Relaxed structures: Ti3Hf2C2N3

One point defect at a time was put into Ti3Hf2C2N3: C vacancy (next to 2 Hf and 4 Ti); N vacancy (site 2 of 3); Hf-on-Ti antisite (site 1 of 3). The perfect cell has 50 atoms. Its lattice was held, and the atoms relaxed.

Ti3Hf2C2N3 (Imm2), relaxed in r2SCAN:
{"group": "Imm2", "cell": {"a": 3.135, "b": 4.375, "c": 15.638}, "sites": [["C", "2b", 0, 0.5, 0.2057], ["C", "2b", 0, 0.5, 0.9985], ["Hf", "2a", 0, 0, 0.3984], ["Hf", "2a", 0, 0, 0.6019], ["N", "2b", 0, 0.5, 0.4], ["N", "2b", 0, 0.5, 0.6002], ["N", "2b", 0, 0.5, 0.7963], ["Ti", "2a", 0, 0, 0.0017], ["Ti", "2a", 0, 0, 0.2004], ["Ti", "2a", 0, 0, 0.7967]]}

Ti3Hf2C2N3 (Imm2), relaxed in PBEsol:
{"group": "Imm2", "cell": {"a": 3.112, "b": 4.351, "c": 15.523}, "sites": [["C", "2b", 0, 0.5, 0.206], ["C", "2b", 0, 0.5, 0.9987], ["Hf", "2a", 0, 0, 0.3979], ["Hf", "2a", 0, 0, 0.602], ["N", "2b", 0, 0.5, 0.4001], ["N", "2b", 0, 0.5, 0.6002], ["N", "2b", 0, 0.5, 0.7956], ["Ti", "2a", 0, 0, 0.0015], ["Ti", "2a", 0, 0, 0.2003], ["Ti", "2a", 0, 0, 0.7977]]}

A neutral C vacancy (next to 2 Hf and 4 Ti) in Ti3Hf2C2N3 (Imm2), 50-atom cell, relaxed in r2SCAN:
49
Lattice="-6.2699 4.3749 0 3.1349 8.7498 0 -4.7024 -2.1875 -7.8192" pbc="T T T"
C -4.683 -0.003 -7.813
C -7.837 4.375 -7.809
C -4.721 4.378 -7.813
C -4.7 8.746 -7.793
C -7.84 8.753 -7.793
N -6.27 2.184 -6.258
N -3.135 2.191 -6.258
Hf -3.13 0.021 -6.217
Hf -6.275 4.354 -6.217
Hf -3.147 4.373 -6.231
N -6.265 6.557 -6.242
N -3.135 6.562 -6.217
Hf -6.27 8.75 -6.21
Hf -3.123 8.751 -6.231
N -6.275 10.943 -6.242
Ti -4.801 6.566 -4.737
Ti -1.469 6.559 -4.737
Ti -4.702 2.187 -4.649
Ti -1.547 2.208 -4.644
N -7.837 4.375 -4.63
N -4.688 4.396 -4.62
N -1.59 4.388 -4.63
N -4.68 8.737 -4.63
N -1.582 8.729 -4.62
Ti -4.722 10.916 -4.644
C -6.268 2.188 -3.205
C -3.137 2.187 -3.205
C -6.254 6.558 -3.211
C -0.016 6.566 -3.211
Ti -3.142 0.015 -3.145
Ti -3.118 4.26 -3.14
Ti -6.263 4.359 -3.145
Ti -6.27 8.75 -3.135
Ti -3.152 8.865 -3.14
Hf -4.702 2.187 -1.572
Hf -1.563 2.184 -1.594
N -4.687 4.381 -1.578
N -1.589 4.379 -1.574
Hf -4.732 6.561 -1.561
Hf -1.538 6.563 -1.561
N -4.681 8.746 -1.574
N -1.583 8.744 -1.578
N 1.567 8.75 -1.56
Hf -4.706 10.941 -1.594
Ti 0 4.375 -0.05
Ti -3.157 4.38 -0.011
Ti -3.113 8.745 -0.011
Ti 3.123 8.748 -0.009
Ti 0.012 8.752 -0.009

A neutral C vacancy (next to 2 Hf and 4 Ti) in Ti3Hf2C2N3 (Imm2), 50-atom cell, relaxed in PBEsol:
49
Lattice="-6.225 4.3505 0 3.1125 8.701 0 -4.6687 -2.1753 -7.7617" pbc="T T T"
C -4.649 -0.002 -7.759
C -7.781 4.351 -7.753
C -4.689 4.352 -7.759
C -7.784 8.705 -7.738
C -4.666 8.697 -7.738
Hf -3.108 0.019 -6.164
N -6.225 2.172 -6.213
N -3.113 2.179 -6.213
Hf -6.23 4.332 -6.164
Hf -3.124 4.351 -6.177
N -6.222 6.52 -6.199
N -3.113 6.526 -6.174
Hf -6.225 8.701 -6.159
Hf -3.101 8.701 -6.177
N -6.228 10.882 -6.199
Ti -4.767 6.53 -4.715
Ti -1.458 6.521 -4.715
Ti -4.669 2.175 -4.629
Ti -1.541 2.195 -4.625
N -7.781 4.351 -4.585
N -4.654 4.372 -4.575
N -1.58 4.366 -4.585
N -4.645 8.686 -4.585
N -1.572 8.679 -4.575
Ti -4.684 10.857 -4.625
C -6.223 2.176 -3.186
C -3.114 2.174 -3.186
C -6.21 6.523 -3.192
C -0.015 6.529 -3.192
Ti -3.12 0.011 -3.118
Ti -3.099 4.233 -3.115
Ti -6.218 4.34 -3.118
Ti -6.225 8.701 -3.112
Ti -3.126 8.818 -3.115
Hf -4.669 2.175 -1.563
Hf -1.553 2.172 -1.582
N -4.654 4.357 -1.566
N -1.577 4.355 -1.562
Hf -4.696 6.526 -1.552
Hf -1.529 6.526 -1.552
N -4.648 8.697 -1.562
N -1.571 8.695 -1.566
Hf -4.672 10.88 -1.582
N 1.556 8.701 -1.55
Ti -3.134 4.355 -0.007
Ti 0 4.351 -0.042
Ti -3.091 8.697 -0.007
Ti 0.012 8.704 -0.009
Ti 3.101 8.699 -0.009

A neutral N vacancy (site 2 of 3) in Ti3Hf2C2N3 (Imm2), 50-atom cell, relaxed in r2SCAN:
49
Lattice="-6.2699 4.3749 0 3.1349 8.7498 0 -4.7024 -2.1875 -7.8192" pbc="T T T"
C -4.706 -0.018 -7.79
C -7.837 4.375 -7.789
C -4.699 4.393 -7.79
C -4.697 8.731 -7.793
C -7.842 8.768 -7.793
N -6.258 2.166 -6.257
N -3.147 2.209 -6.257
Hf -3.139 0.009 -6.229
Hf -6.269 0.051 -6.219
N -9.396 2.192 -6.247
Hf -3.135 4.324 -6.219
Hf -6.265 4.366 -6.229
N -6.278 6.557 -6.247
Hf -6.27 8.75 -6.238
Ti -4.702 2.187 -4.632
Ti -1.567 2.209 -4.65
N -7.837 4.375 -4.634
N -4.706 4.39 -4.636
N -1.563 4.39 -4.633
Ti -4.788 6.572 -4.606
Ti -1.482 6.553 -4.606
N -4.707 8.735 -4.633
N -1.564 8.735 -4.636
Ti -4.703 10.916 -4.65
C -6.269 2.18 -3.217
C -3.136 2.195 -3.217
C -6.273 6.56 -3.207
C -3.135 6.562 -3.239
C 0.003 6.565 -3.207
Ti -6.27 8.75 -3.152
Ti -3.129 0.003 -3.139
Ti -6.276 4.372 -3.139
Ti -3.153 4.389 -3.129
Ti -3.117 8.736 -3.129
N -1.567 0 -1.566
Hf -4.702 2.187 -1.592
Hf -1.567 2.185 -1.587
N -4.699 4.382 -1.577
N -1.568 4.37 -1.56
Hf -1.573 6.54 -1.585
Hf -4.697 6.585 -1.585
N -1.571 8.743 -1.577
N -4.702 8.755 -1.56
Hf -4.703 10.94 -1.587
Ti -6.174 4.376 -0.111
Ti -0.095 8.749 -0.111
Ti -3.155 4.362 -0.004
Ti 0 4.375 -0.03
Ti -3.115 8.762 -0.004

A neutral N vacancy (site 2 of 3) in Ti3Hf2C2N3 (Imm2), 50-atom cell, relaxed in PBEsol:
49
Lattice="-6.225 4.3505 0 3.1125 8.701 0 -4.6687 -2.1753 -7.7617" pbc="T T T"
C -4.673 -0.019 -7.735
C -7.781 4.351 -7.734
C -4.664 4.37 -7.735
C -7.786 8.721 -7.737
C -4.664 8.681 -7.737
Hf -6.225 0.048 -6.167
Hf -3.117 0.009 -6.175
N -9.335 2.181 -6.202
N -6.215 2.151 -6.212
N -3.123 2.2 -6.212
Hf -6.22 4.341 -6.175
Hf -3.112 4.302 -6.167
N -6.227 6.52 -6.202
Hf -6.225 8.701 -6.184
Ti -4.669 2.175 -4.612
Ti -1.558 2.194 -4.63
N -7.781 4.351 -4.591
N -4.672 4.365 -4.592
N -1.552 4.367 -4.589
Ti -4.758 6.534 -4.579
Ti -1.467 6.518 -4.579
N -4.673 8.685 -4.589
N -1.553 8.686 -4.592
Ti -4.667 10.858 -4.63
C -6.224 2.168 -3.198
C -3.113 2.182 -3.198
C -6.229 6.523 -3.187
C -3.112 6.526 -3.221
C 0.004 6.528 -3.187
Ti -3.106 0.005 -3.114
Ti -6.232 4.346 -3.114
Ti -3.128 4.365 -3.105
Ti -6.225 8.701 -3.123
Ti -3.097 8.687 -3.105
N -1.556 0 -1.551
Hf -4.669 2.175 -1.583
Hf -1.556 2.172 -1.575
N -4.664 4.357 -1.566
Hf -4.663 6.547 -1.574
Hf -1.562 6.504 -1.574
N -1.561 8.695 -1.566
Hf -4.669 10.879 -1.575
N -1.556 4.345 -1.549
N -4.669 8.706 -1.549
Ti -6.125 4.352 -0.112
Ti -0.1 8.699 -0.112
Ti -3.13 4.339 -0.003
Ti 0 4.351 -0.028
Ti -3.095 8.713 -0.003

A neutral Hf-on-Ti antisite (site 1 of 3) in Ti3Hf2C2N3 (Imm2), 50-atom cell, relaxed in r2SCAN:
50
Lattice="-6.2699 4.3749 0 3.1349 8.7498 0 -4.7024 -2.1875 -7.8192" pbc="T T T"
C -4.702 0 -7.796
C -7.838 4.422 -7.792
C -4.702 4.372 -7.796
C -4.702 8.703 -7.792
C -7.838 8.753 -7.796
N -3.135 2.191 -6.255
N -6.27 6.562 -6.257
N -3.134 6.559 -6.255
Hf -3.143 0.019 -6.223
N -6.257 2.188 -6.234
Hf -6.261 4.399 -6.218
Hf -3.135 4.375 -6.235
Hf -6.279 8.726 -6.218
Hf -3.127 8.731 -6.223
N -6.283 10.937 -6.234
Ti -4.708 2.189 -4.644
Ti -1.573 2.188 -4.637
N -7.842 4.377 -4.634
N -4.698 4.374 -4.633
N -1.571 4.376 -4.633
Ti -4.697 6.562 -4.637
Ti -1.562 6.561 -4.644
N -4.698 8.748 -4.634
N -1.567 8.75 -4.629
Ti -4.702 10.937 -4.617
C -6.271 2.188 -3.216
C -3.134 2.185 -3.218
Ti -3.135 4.375 -3.169
C -6.27 6.562 -3.22
C -3.136 6.564 -3.218
C 0.001 6.562 -3.216
Ti -3.123 0.002 -3.138
Ti -6.274 4.375 -3.13
Ti -6.266 8.75 -3.13
Ti -3.147 8.748 -3.138
N -1.57 -0.002 -1.57
Hf -4.71 2.168 -1.604
Hf -1.56 2.175 -1.603
N -4.72 4.374 -1.587
N -1.55 4.376 -1.587
Hf -4.71 6.574 -1.603
Hf -1.56 6.582 -1.604
N -1.567 8.75 -1.568
N -4.7 8.752 -1.57
Hf -4.702 10.937 -1.592
Hf -3.135 4.375 -0.013
Ti 0.036 4.381 -0.031
Ti 0.012 8.737 -0.029
Ti 3.099 8.744 -0.031
Ti -3.147 8.763 -0.029

A neutral Hf-on-Ti antisite (site 1 of 3) in Ti3Hf2C2N3 (Imm2), 50-atom cell, relaxed in PBEsol:
50
Lattice="-6.225 4.3505 0 3.1125 8.701 0 -4.6687 -2.1753 -7.7617" pbc="T T T"
C -4.669 0 -7.741
C -4.668 4.347 -7.741
C -7.781 4.402 -7.738
C -4.669 8.65 -7.738
C -7.782 8.705 -7.741
Hf -3.119 0.017 -6.169
N -6.206 2.175 -6.185
N -3.112 2.179 -6.21
Hf -6.217 4.371 -6.166
Hf -3.112 4.351 -6.18
N -6.225 6.526 -6.212
N -3.113 6.522 -6.21
Hf -6.233 8.68 -6.166
Hf -3.105 8.684 -6.169
N -6.244 10.876 -6.185
Ti -4.673 2.176 -4.624
Ti -1.561 2.176 -4.619
N -7.786 4.352 -4.59
N -4.665 4.35 -4.589
N -1.56 4.351 -4.589
Ti -4.664 6.525 -4.619
Ti -1.552 6.525 -4.624
N -4.664 8.699 -4.59
N -1.556 8.701 -4.584
Ti -4.669 10.876 -4.6
C -6.226 2.176 -3.197
C -3.111 2.173 -3.199
C -6.225 6.526 -3.202
C -3.114 6.528 -3.199
C 0.001 6.525 -3.197
Ti -3.104 0.001 -3.112
Ti -6.229 4.35 -3.107
Ti -3.113 4.351 -3.14
Ti -6.221 8.701 -3.107
Ti -3.121 8.7 -3.112
N -1.558 -0.003 -1.559
Hf -4.675 2.158 -1.592
Hf -1.549 2.163 -1.591
N -4.691 4.35 -1.58
N -1.534 4.351 -1.58
Hf -4.676 6.538 -1.591
Hf -1.55 6.543 -1.592
N -4.667 8.704 -1.559
N -1.556 8.701 -1.557
Hf -4.669 10.876 -1.582
Hf -3.112 4.351 -0.013
Ti 0.032 4.354 -0.026
Ti -3.122 8.714 -0.025
Ti 0.009 8.688 -0.025
Ti 3.08 8.697 -0.026
